Relaxed structures: Sn

The crystal structure of Sn was changed from Pm-3m to β-tin, bcc or R-3m. The composition was held, and the atoms and the lattice relaxed within each structure's symmetry.

Sn (Pm-3m), started as Pm-3m, unstable to distortion according to a learned potential, relaxed in optB88-vdW (CP2K):
{"group": "Pm-3m", "cell": {"a": 3.153}, "sites": [["Sn", "1a", 0, 0, 0]]}

Sn (I41/amd), relaxed in optB88-vdW (CP2K):
{"group": "I4_1/amd", "origin": 2, "cell": {"a": 6.048, "c": 3.32}, "sites": [["Sn", "4a", 0, 0.25, 0.875]]}

Sn (Im-3m), unstable to distortion according to a learned potential, relaxed in optB88-vdW (CP2K):
{"group": "Im-3m", "cell": {"a": 3.913}, "sites": [["Sn", "2a", 0, 0, 0]]}
